Relaxed structures: CdZnSnGeO6

Shear strain was applied to CdZnSnGeO6 between [0001] and [1-100]. The strain is the decrease of the right angle between them, in hundredths of a radian. Indices refer to the conventional cell of the ordered crystal (R3). Only the atoms relaxed in the strained cells.

CdZnSnGeO6 (R3), +1.8% shear strain between [0001] and [1-100], relaxed in PBEsol (VASP):
10
Lattice="-4.7905 -1.5613 2.6298 -4.7495 2.9937 0 -4.7905 -1.5613 -2.6298" pbc="T T T"
O -6.072 -0.097 -1.877
O -8.302 -1.736 -1.17
O -8.257 1.78 -0.858
Sn -12.101 -0.11 0
Cd -9.035 -0.066 0.001
Zn -5.245 -0.061 0
Ge -2.233 -0.019 0
O -6.048 1.58 0.921
O -6.087 -1.684 0.959
O -8.272 -0.234 2.024

CdZnSnGeO6 (R3), +3.6% shear strain between [0001] and [1-100], relaxed in PBEsol (VASP):
10
Lattice="-4.8041 -1.6043 2.6298 -4.7221 2.9507 0 -4.8041 -1.6043 -2.6298" pbc="T T T"
O -6.077 -0.169 -1.872
O -8.327 -1.805 -1.173
O -8.236 1.717 -0.855
Sn -12.099 -0.219 0
Cd -9.03 -0.132 0
Zn -5.249 -0.121 0
Ge -2.234 -0.038 0.001
O -6.027 1.519 0.923
O -6.106 -1.75 0.955
O -8.266 -0.292 2.021

CdZnSnGeO6 (R3), +5.4% shear strain between [0001] and [1-100], relaxed in PBEsol (VASP):
10
Lattice="-4.8178 -1.6473 2.6298 -4.6948 2.9077 0 -4.8178 -1.6473 -2.6298" pbc="T T T"
O -6.082 -0.242 -1.866
O -8.351 -1.874 -1.176
O -8.216 1.654 -0.853
Sn -12.096 -0.329 0
Cd -9.023 -0.197 -0.002
Zn -5.255 -0.181 0.001
Ge -2.237 -0.057 0.002
O -6.007 1.457 0.925
O -6.125 -1.816 0.951
O -8.261 -0.348 2.018
